Relaxed structures: CaLa2SnO6

In CaLa2SnO6, every Ca atom was replaced by Mg, Sr or Ba. Each began in the structure of CaLa2SnO6, and the atoms and the lattice relaxed within its symmetry.

CaLa2SnO6 (R-3), relaxed in HSE06 (VASP):
{"group": "R-3", "cell": {"a": 5.957, "c": 14.213}, "sites": [["Ca", "3b", 0, 0, 0.5], ["La", "6c", 0, 0, 0.2326], ["O", "18f", 0.0362, 0.4101, 0.7531], ["Sn", "3a", 0, 0, 0]]}

CaLa2SnO6 (R-3), relaxed in SG4 (VASP):
{"group": "R-3", "cell": {"a": 5.944, "c": 14.126}, "sites": [["Ca", "3b", 0, 0, 0.5], ["La", "6c", 0, 0, 0.2329], ["O", "18f", 0.0343, 0.409, 0.7538], ["Sn", "3a", 0, 0, 0]]}

CaLa2SnO6 (R-3), relaxed in SCAN (VASP):
{"group": "R-3", "cell": {"a": 5.945, "c": 14.15}, "sites": [["Ca", "3b", 0, 0, 0.5], ["La", "6c", 0, 0, 0.237], ["O", "18f", 0.0324, 0.4091, 0.7521], ["Sn", "3a", 0, 0, 0]]}

CaLa2SnO6 (R-3), relaxed in WC (SIESTA):
{"group": "R-3", "cell": {"a": 5.966, "c": 14.115}, "sites": [["Ca", "3b", 0, 0, 0.5], ["La", "6c", 0, 0, 0.2344], ["O", "18f", 0.0317, 0.4097, 0.7546], ["Sn", "3a", 0, 0, 0]]}

MgLa2SnO6 (R-3), relaxed in LDA (VASP):
{"group": "R-3", "cell": {"a": 5.655, "c": 13.486}, "sites": [["La", "6c", 0, 0, 0.2505], ["Mg", "3b", 0, 0, 0.5], ["O", "18f", 0.0001, 0.5845, 0.2492], ["Sn", "3a", 0, 0, 0]]}

MgLa2SnO6 (R-3), relaxed in SG4 (VASP):
{"group": "R-3", "cell": {"a": 5.691, "c": 13.628}, "sites": [["La", "6c", 0, 0, 0.2499], ["Mg", "3b", 0, 0, 0.5], ["O", "18f", 0.0014, 0.4149, 0.7507], ["Sn", "3a", 0, 0, 0]]}

MgLa2SnO6 (R-3), relaxed in SCAN (VASP):
{"group": "R-3", "cell": {"a": 5.694, "c": 13.696}, "sites": [["La", "6c", 0, 0, 0.2502], ["Mg", "3b", 0, 0, 0.5], ["O", "18f", 0.0018, 0.4173, 0.7505], ["Sn", "3a", 0, 0, 0]]}

MgLa2SnO6 (R-3), relaxed in WC (SIESTA):
{"group": "R-3", "cell": {"a": 5.736, "c": 13.642}, "sites": [["La", "6c", 0, 0, 0.2508], ["Mg", "3b", 0, 0, 0.5], ["O", "18f", 0.0001, 0.414, 0.7508], ["Sn", "3a", 0, 0, 0]]}

SrLa2SnO6 (R-3), relaxed in LDA (VASP):
{"group": "R-3", "cell": {"a": 6.064, "c": 14.249}, "sites": [["La", "6c", 0, 0, 0.2269], ["O", "18f", 0.0214, 0.2824, 0.0878], ["Sn", "3a", 0, 0, 0], ["Sr", "3b", 0, 0, 0.5]]}

SrLa2SnO6 (R-3), relaxed in SG4 (VASP):
{"group": "R-3", "cell": {"a": 6.108, "c": 14.446}, "sites": [["La", "6c", 0, 0, 0.2247], ["O", "18f", 0.019, 0.2808, 0.0875], ["Sn", "3a", 0, 0, 0], ["Sr", "3b", 0, 0, 0.5]]}

SrLa2SnO6 (R-3), relaxed in SCAN (VASP):
{"group": "R-3", "cell": {"a": 6.112, "c": 14.444}, "sites": [["La", "6c", 0, 0, 0.2282], ["O", "18f", 0.0204, 0.2817, 0.0862], ["Sn", "3a", 0, 0, 0], ["Sr", "3b", 0, 0, 0.5]]}

SrLa2SnO6 (R-3), relaxed in WC (SIESTA):
{"group": "R-3", "cell": {"a": 6.13, "c": 14.476}, "sites": [["La", "6c", 0, 0, 0.2255], ["O", "18f", 0.0223, 0.2829, 0.0886], ["Sn", "3a", 0, 0, 0], ["Sr", "3b", 0, 0, 0.5]]}

BaLa2SnO6 (R-3), relaxed in PBEsol (Quantum ESPRESSO):
{"group": "R-3", "cell": {"a": 6.271, "c": 14.787}, "sites": [["Ba", "3b", 0, 0, 0.5], ["La", "6c", 0, 0, 0.2182], ["O", "18f", 0.0044, 0.7379, 0.9132], ["Sn", "3a", 0, 0, 0]]}

BaLa2SnO6 (R-3), relaxed in r2SCAN (VASP):
{"group": "R-3", "cell": {"a": 6.285, "c": 14.805}, "sites": [["Ba", "3b", 0, 0, 0.5], ["La", "6c", 0, 0, 0.2203], ["O", "18f", 0.0032, 0.7373, 0.914], ["Sn", "3a", 0, 0, 0]]}

BaLa2SnO6 (R-3), relaxed in LDA (VASP):
{"group": "R-3", "cell": {"a": 6.216, "c": 14.561}, "sites": [["Ba", "3b", 0, 0, 0.5], ["La", "6c", 0, 0, 0.2204], ["O", "18f", 0.0012, 0.7354, 0.9127], ["Sn", "3a", 0, 0, 0]]}

BaLa2SnO6 (R-3), relaxed in SG4 (VASP):
{"group": "R-3", "cell": {"a": 6.256, "c": 14.764}, "sites": [["Ba", "3b", 0, 0, 0.5], ["La", "6c", 0, 0, 0.2183], ["O", "18f", 0.0032, 0.7365, 0.913], ["Sn", "3a", 0, 0, 0]]}

BaLa2SnO6 (R-3), relaxed in SCAN (VASP):
{"group": "R-3", "cell": {"a": 6.272, "c": 14.764}, "sites": [["Ba", "3b", 0, 0, 0.5], ["La", "6c", 0, 0, 0.221], ["O", "18f", 0.0035, 0.7374, 0.9141], ["Sn", "3a", 0, 0, 0]]}

BaLa2SnO6 (R-3), relaxed in WC (SIESTA):
{"group": "R-3", "cell": {"a": 6.289, "c": 14.85}, "sites": [["Ba", "3b", 0, 0, 0.5], ["La", "6c", 0, 0, 0.2184], ["O", "18f", 0.0013, 0.7354, 0.912], ["Sn", "3a", 0, 0, 0]]}

SrLa2SnO6 (R-3), held on the lattice of CaLa2SnO6, relaxed in HSE06 (VASP):
{"group": "R-3", "cell": {"a": 5.956, "c": 14.202}, "sites": [["La", "6c", 0, 0, 0.2316], ["O", "18f", 0.0262, 0.2873, 0.0854], ["Sn", "3a", 0, 0, 0], ["Sr", "3b", 0, 0, 0.5]]}

SrLa2SnO6 (R-3), held on the lattice of CaLa2SnO6, relaxed in PBEsol (Quantum ESPRESSO):
{"group": "R-3", "cell": {"a": 5.941, "c": 14.098}, "sites": [["La", "6c", 0, 0, 0.2326], ["O", "18f", 0.0287, 0.2897, 0.0861], ["Sn", "3a", 0, 0, 0], ["Sr", "3b", 0, 0, 0.5]]}

SrLa2SnO6 (R-3), held on the lattice of CaLa2SnO6, relaxed in r2SCAN (VASP):
{"group": "R-3", "cell": {"a": 5.966, "c": 14.177}, "sites": [["La", "6c", 0, 0, 0.2343], ["O", "18f", 0.028, 0.2892, 0.085], ["Sn", "3a", 0, 0, 0], ["Sr", "3b", 0, 0, 0.5]]}

SrLa2SnO6 (R-3), held on the lattice of CaLa2SnO6, relaxed in LDA (VASP):
{"group": "R-3", "cell": {"a": 5.892, "c": 13.928}, "sites": [["La", "6c", 0, 0, 0.2342], ["O", "18f", 0.0289, 0.2905, 0.0863], ["Sn", "3a", 0, 0, 0], ["Sr", "3b", 0, 0, 0.5]]}

SrLa2SnO6 (R-3), held on the lattice of CaLa2SnO6, relaxed in SG4 (VASP):
{"group": "R-3", "cell": {"a": 5.943, "c": 14.118}, "sites": [["La", "6c", 0, 0, 0.2318], ["O", "18f", 0.0266, 0.2886, 0.0862], ["Sn", "3a", 0, 0, 0], ["Sr", "3b", 0, 0, 0.5]]}

SrLa2SnO6 (R-3), held on the lattice of CaLa2SnO6, relaxed in SCAN (VASP):
{"group": "R-3", "cell": {"a": 5.944, "c": 14.153}, "sites": [["La", "6c", 0, 0, 0.2354], ["O", "18f", 0.0281, 0.2899, 0.0847], ["Sn", "3a", 0, 0, 0], ["Sr", "3b", 0, 0, 0.5]]}

SrLa2SnO6 (R-3), held on the lattice of CaLa2SnO6, relaxed in WC (SIESTA):
{"group": "R-3", "cell": {"a": 5.964, "c": 14.117}, "sites": [["La", "6c", 0, 0, 0.2329], ["O", "18f", 0.0297, 0.2906, 0.0871], ["Sn", "3a", 0, 0, 0], ["Sr", "3b", 0, 0, 0.5]]}
